Relaxed structures: PtO2

In a sheet of PtO2, every O atom was replaced by S, Se or Te. Each began in the structure of PtO2, and the atoms and the in-plane lattice relaxed within its symmetry.

A sheet of PtO2, relaxed in PBE (GPAW):
3
Lattice="3.1481 0 0 -1.574 2.7263 0 0 0 14.8768" pbc="T T F"
O 0 1.818 6.496
Pt 0 0 7.438
O 1.574 0.909 8.381

A sheet of PtO2, relaxed in LDA (Quantum ESPRESSO):
3
Lattice="3.0956 0 0 -1.5478 2.6809 0 0 0 14.8768" pbc="T T F"
O 0 1.787 6.525
Pt 0 0 7.438
O 1.548 0.894 8.352

A sheet of PtO2, relaxed in revPBE (SIESTA):
3
Lattice="3.1626 0 0 -1.5813 2.7389 0 0 0 14.8768" pbc="T T F"
O 0 1.826 6.479
Pt 0 0 7.438
O 1.581 0.913 8.398

A sheet of PtSe2, relaxed in revPBE (SIESTA):
3
Lattice="3.7839 0 0 -1.8919 3.2769 0 0 0 15.4381" pbc="T T F"
Se 0 2.185 6.357
Pt 0 0 7.719
Se 1.892 1.092 9.082

A sheet of PtTe2, relaxed in PBE (GPAW):
3
Lattice="4.015 0 0 -2.0075 3.4771 0 0 0 15.6518" pbc="T T F"
Te 0 2.318 6.438
Pt 0 0 7.826
Te 2.007 1.159 9.213

A sheet of PtTe2, relaxed in LDA (Quantum ESPRESSO):
3
Lattice="3.9411 0 0 -1.9705 3.4131 0 0 0 15.6518" pbc="T T F"
Te 0 2.275 6.45
Pt 0 0 7.826
Te 1.971 1.138 9.202
